Relaxed structures: Cu2PdGeSe4

In Cu2PdGeSe4, one Se atom in 16 was replaced by P or As. All runs used one cell of 32 atoms, in which the atoms and the lattice relaxed.

Cu2PdGeSe4 (I-42m), relaxed in r2SCAN:
{"group": "I-42m", "cell": {"a": 5.715, "c": 10.635}, "sites": [["Cu", "4d", 0, 0.5, 0.25], ["Ge", "2b", 0, 0, 0.5], ["Pd", "2a", 0, 0, 0], ["Se", "8i", 0.2438, 0.2438, 0.6295]]}

Cu2PdGeSe4 (I-42m), relaxed in PBEsol:
{"group": "I-42m", "cell": {"a": 5.631, "c": 10.733}, "sites": [["Cu", "4d", 0, 0.5, 0.25], ["Ge", "2b", 0, 0, 0.5], ["Pd", "2a", 0, 0, 0], ["Se", "8i", 0.248, 0.248, 0.6312]]}

Cu2PdGeSe4 (I-42m), relaxed in HSE06:
{"group": "I-42m", "cell": {"a": 5.853, "c": 10.217}, "sites": [["Cu", "4d", 0, 0.5, 0.25], ["Ge", "2b", 0, 0, 0.5], ["Pd", "2a", 0, 0, 0], ["Se", "8i", 0.2413, 0.2413, 0.6247]]}

P substituting for Se in Cu2PdGeSe4 (I-42m), 1 in 16, relaxed in r2SCAN:
32
Lattice="5.6759 -5.6759 -0.1185 -5.6987 -5.6987 0 0.1258 5.5728 -10.5623" pbc="T T T"
Ge -2.733 -2.965 -10.614
Pd -5.515 -0.183 -10.553
Pd 0.164 -0.164 -10.613
Ge -2.687 2.687 -10.536
Se 1.543 -4.329 -9.275
Se 4.329 -1.543 -9.275
Se -1.389 -1.526 -9.241
Se 1.526 1.389 -9.241
Cu 0.099 -2.907 -8.002
Cu 2.907 -0.099 -8.002
Cu -2.836 -0.196 -7.834
Cu 0.196 2.836 -7.834
Se -1.285 -4.414 -6.771
Se 1.476 -1.476 -6.668
Se -1.312 1.312 -6.706
P -4.171 -1.528 -6.645
Ge 0.136 -5.834 -5.46
Pd -2.845 -2.854 -5.397
Pd 2.934 -2.934 -5.31
Ge 0.056 -0.056 -5.321
Se -1.369 -7.052 -4.012
Se -4.322 -4.274 -3.963
Se 1.353 -4.33 -4.012
Se -1.425 -1.377 -3.963
Cu -0.051 -8.543 -2.727
Cu -2.834 -5.667 -2.719
Cu 2.844 -5.648 -2.727
Cu -0.031 -2.865 -2.719
Se 1.48 -7.179 -1.486
Se 1.476 -1.476 -1.478
Se -1.434 -4.264 -1.386
Se 4.244 -4.244 -1.406

P substituting for Se in Cu2PdGeSe4 (I-42m), 1 in 16, relaxed in PBEsol:
32
Lattice="5.5963 -5.5963 -0.1115 -5.6208 -5.6208 0 0.1177 5.5031 -10.6438" pbc="T T T"
Ge -2.706 -2.915 -10.696
Pd 0.16 -0.16 -10.69
Pd -5.435 -0.186 -10.639
Ge -2.659 2.659 -10.61
Se 1.484 -4.29 -9.317
Se -1.358 -1.475 -9.29
Se 4.29 -1.484 -9.317
Se 1.475 1.358 -9.29
Cu 0.086 -2.864 -8.055
Cu 2.864 -0.086 -8.055
Cu -2.793 -0.179 -7.898
Cu 0.179 2.793 -7.898
Se -1.302 -4.319 -6.818
Se -1.319 1.319 -6.773
P -4.091 -1.53 -6.711
Se 1.475 -1.475 -6.741
Ge 0.136 -5.757 -5.497
Pd 2.902 -2.902 -5.364
Pd -2.788 -2.833 -5.415
Ge 0.055 -0.055 -5.363
Se -1.381 -6.967 -4.025
Se -4.253 -4.189 -3.975
Se 1.347 -4.24 -4.025
Se -1.432 -1.368 -3.975
Cu -0.057 -8.419 -2.743
Cu -2.801 -5.578 -2.739
Cu 2.798 -5.563 -2.743
Cu -0.042 -2.82 -2.739
Se 1.433 -7.054 -1.508
Se 1.43 -1.43 -1.514
Se -1.395 -4.226 -1.409
Se 4.208 -4.208 -1.431

P substituting for Se in Cu2PdGeSe4 (I-42m), 1 in 16, relaxed in HSE06 (doubtful: the cells may differ in a second way, such as a distortion that only some of them made, so their differences needn't come from the stated change):
32
Lattice="5.6852 -5.6852 -0.2734 -5.8013 -5.8013 0 0.3188 5.4825 -10.3657" pbc="T T T"
Pd 0.242 -6.043 -10.362
Pd 0.318 -0.318 -10.33
Se 1.676 -4.378 -9.307
Se 4.378 -1.676 -9.307
Se -1.366 -1.675 -9.201
Se 1.675 1.366 -9.201
Cu 0.204 -2.971 -7.97
Cu 2.971 -0.204 -7.97
Cu -2.8 -0.324 -7.728
Cu 0.324 2.8 -7.728
Se -1.206 -4.595 -6.842
Se -1.211 1.211 -6.628
P -4.087 -1.715 -6.493
Se 1.597 -1.597 -6.517
Ge 0.197 -5.998 -5.549
Pd -2.762 -3.04 -5.27
Ge 0.138 -0.138 -5.266
Pd 2.99 -2.99 -5.093
Se -1.368 -7.109 -4.106
Se 1.307 -4.433 -4.106
Se -4.384 -4.4 -3.967
Se -1.402 -1.418 -3.967
Cu -0.126 -8.694 -2.836
Cu 2.893 -5.675 -2.836
Cu -2.856 -5.76 -2.723
Cu -0.042 -2.945 -2.723
Se 1.474 -7.275 -1.67
Se 1.516 -1.516 -1.527
Se 4.333 -4.333 -1.417
Se -1.41 -4.391 -1.336
Ge 2.872 -2.872 -0.179
Ge -2.845 -2.956 -0.066

As substituting for Se in Cu2PdGeSe4 (I-42m), 1 in 16, relaxed in r2SCAN:
32
Lattice="5.6737 -5.6737 -0.1314 -5.716 -5.716 0 0.1486 5.5674 -10.6069" pbc="T T T"
Ge -2.729 -2.987 -10.667
Pd -5.511 -0.205 -10.586
Ge -2.686 2.686 -10.596
Se 1.544 -4.328 -9.341
Se -1.361 -1.55 -9.304
Se 4.328 -1.544 -9.341
Se 1.55 1.361 -9.304
Cu 0.112 -2.92 -8.035
Cu -2.755 -0.153 -7.955
Cu 2.92 -0.112 -8.035
Cu 0.153 2.755 -7.955
Se -1.279 -4.437 -6.821
As -4.092 -1.624 -6.695
Se 1.481 -1.481 -6.701
Se -1.317 1.317 -6.724
Ge 0.13 -5.846 -5.466
Pd -2.734 -2.982 -5.267
Pd 2.93 -2.93 -5.327
Ge 0.058 -0.058 -5.35
Se -1.402 -7.05 -4.032
Se -4.367 -4.295 -3.96
Se 1.334 -4.314 -4.032
Se -1.421 -1.349 -3.96
Cu -0.09 -8.541 -2.742
Cu -2.86 -5.671 -2.726
Cu 2.825 -5.626 -2.742
Cu -0.045 -2.856 -2.726
Se 1.459 -7.175 -1.521
Se 1.473 -1.473 -1.481
Se -1.457 -4.259 -1.401
Se 4.243 -4.243 -1.414
Pd 0.026 -5.742 -0.082

As substituting for Se in Cu2PdGeSe4 (I-42m), 1 in 16, relaxed in PBEsol:
32
Lattice="5.6014 -5.6014 -0.143 -5.6384 -5.6384 0 0.1546 5.4839 -10.6559" pbc="T T T"
Pd -5.402 -0.236 -10.638
Ge -2.641 2.641 -10.638
Se 1.498 -4.298 -9.373
Se 4.298 -1.498 -9.373
Se -1.322 -1.512 -9.334
Se 1.512 1.322 -9.334
Cu 0.115 -2.883 -8.074
Cu 2.883 -0.115 -8.074
Cu -2.714 -0.149 -7.999
Cu 0.149 2.714 -7.999
Se -1.269 -4.37 -6.867
Se -1.315 1.315 -6.777
As -3.993 -1.645 -6.732
Se 1.492 -1.492 -6.75
Ge 0.151 -5.79 -5.494
Pd 2.92 -2.92 -5.375
Ge 0.064 -0.064 -5.376
Pd -2.644 -2.994 -5.291
Se -1.411 -6.97 -4.042
Se -4.299 -4.202 -3.965
Se 1.331 -4.227 -4.042
Se -1.437 -1.34 -3.965
Cu -0.094 -8.426 -2.763
Cu 2.788 -5.544 -2.763
Cu -2.822 -5.576 -2.75
Cu -0.062 -2.816 -2.75
Se 1.422 -7.06 -1.559
Se 1.432 -1.432 -1.528
Se -1.41 -4.228 -1.416
Se 4.22 -4.22 -1.44
Pd 0.042 -5.681 -0.082
Ge 2.801 -2.801 -0.074

As substituting for Se in Cu2PdGeSe4 (I-42m), 1 in 16, relaxed in HSE06 (doubtful: the cells may differ in a second way, such as a distortion that only some of them made, so their differences needn't come from the stated change):
32
Lattice="5.6972 -5.6972 -0.2693 -5.8154 -5.8154 0 0.3183 5.4971 -10.3988" pbc="T T T"
Pd 0.229 -6.045 -10.399
Pd 0.323 -0.323 -10.414
Se 1.67 -4.381 -9.345
Se 4.381 -1.67 -9.345
Se -1.343 -1.687 -9.249
Se 1.687 1.343 -9.249
Cu 0.203 -2.987 -7.982
Cu 2.987 -0.203 -7.982
Cu -2.714 -0.262 -7.834
Cu 0.262 2.714 -7.834
Se -1.217 -4.599 -6.856
Se -1.225 1.225 -6.62
As -4.037 -1.779 -6.55
Se 1.595 -1.595 -6.538
Ge 0.182 -5.997 -5.546
Ge 0.139 -0.139 -5.278
Pd -2.686 -3.129 -5.153
Pd 2.974 -2.974 -5.078
Se -1.387 -7.108 -4.105
Se 1.293 -4.429 -4.105
Se -4.416 -4.414 -3.957
Se -1.402 -1.399 -3.957
Cu -0.146 -8.699 -2.836
Cu 2.883 -5.669 -2.836
Cu -2.877 -5.761 -2.72
Cu -0.054 -2.939 -2.72
Se 1.47 -7.286 -1.678
Se 1.517 -1.517 -1.52
Se 4.331 -4.331 -1.418
Se -1.431 -4.385 -1.343
Ge 2.873 -2.873 -0.177
Ge -2.864 -2.952 -0.071
